Relaxed structures: YBaCuFeO5

Biaxial strain was applied to YBaCuFeO5 in the (001) plane. Positive strain is tensile. The atoms and the rest of the lattice relaxed, so that the only stress is the imposed one.

YBaCuFeO5 (P4mm), -2.4% biaxial strain in the (001) plane, spin-polarized, relaxed in PBEsol (VASP):
{"group": "P4mm", "cell": {"a": 3.763, "c": 7.796}, "sites": [["Ba", "1b", 0.5, 0.5, 0.9949], ["Cu", "1a", 0, 0, 0.2573], ["Fe", "1a", 0, 0, 0.6997], ["O", "1a", 0, 0, 0.9365], ["O", "2c", 0, 0.5, 0.2776], ["O", "2c", 0, 0.5, 0.642], ["Y", "1b", 0.5, 0.5, 0.4601]]}

YBaCuFeO5 (P4mm), -1.2% biaxial strain in the (001) plane, spin-polarized, relaxed in PBEsol (VASP):
{"group": "P4mm", "cell": {"a": 3.809, "c": 7.658}, "sites": [["Ba", "1b", 0.5, 0.5, 0.9893], ["Cu", "1a", 0, 0, 0.255], ["Fe", "1a", 0, 0, 0.6996], ["O", "1a", 0, 0, 0.9403], ["O", "2c", 0, 0.5, 0.2768], ["O", "2c", 0, 0.5, 0.6455], ["Y", "1b", 0.5, 0.5, 0.4591]]}

YBaCuFeO5 (P4mm), +1.2% biaxial strain in the (001) plane, spin-polarized, relaxed in PBEsol (VASP):
{"group": "P4mm", "cell": {"a": 3.902, "c": 7.446}, "sites": [["Ba", "1b", 0.5, 0.5, 0.9812], ["Cu", "1a", 0, 0, 0.2517], ["Fe", "1a", 0, 0, 0.6991], ["O", "1a", 0, 0, 0.9455], ["O", "2c", 0, 0.5, 0.2756], ["O", "2c", 0, 0.5, 0.6508], ["Y", "1b", 0.5, 0.5, 0.4577]]}

YBaCuFeO5 (P4mm), +2.4% biaxial strain in the (001) plane, spin-polarized, relaxed in PBEsol (VASP):
{"group": "P4mm", "cell": {"a": 3.948, "c": 7.366}, "sites": [["Ba", "1b", 0.5, 0.5, 0.9785], ["Cu", "1a", 0, 0, 0.2504], ["Fe", "1a", 0, 0, 0.699], ["O", "1a", 0, 0, 0.9474], ["O", "2c", 0, 0.5, 0.2751], ["O", "2c", 0, 0.5, 0.6526], ["Y", "1b", 0.5, 0.5, 0.4572]]}

YBaCuFeO5 (P4mm), +2.4% biaxial strain in the (001) plane, other dimensions held, spin-polarized, relaxed in PBEsol (VASP):
{"group": "P4mm", "cell": {"a": 3.948, "c": 7.544}, "sites": [["Ba", "1b", 0.5, 0.5, 0.9835], ["Cu", "1a", 0, 0, 0.2536], ["Fe", "1a", 0, 0, 0.6993], ["O", "1a", 0, 0, 0.9426], ["O", "2c", 0, 0.5, 0.2766], ["O", "2c", 0, 0.5, 0.6488], ["Y", "1b", 0.5, 0.5, 0.4581]]}
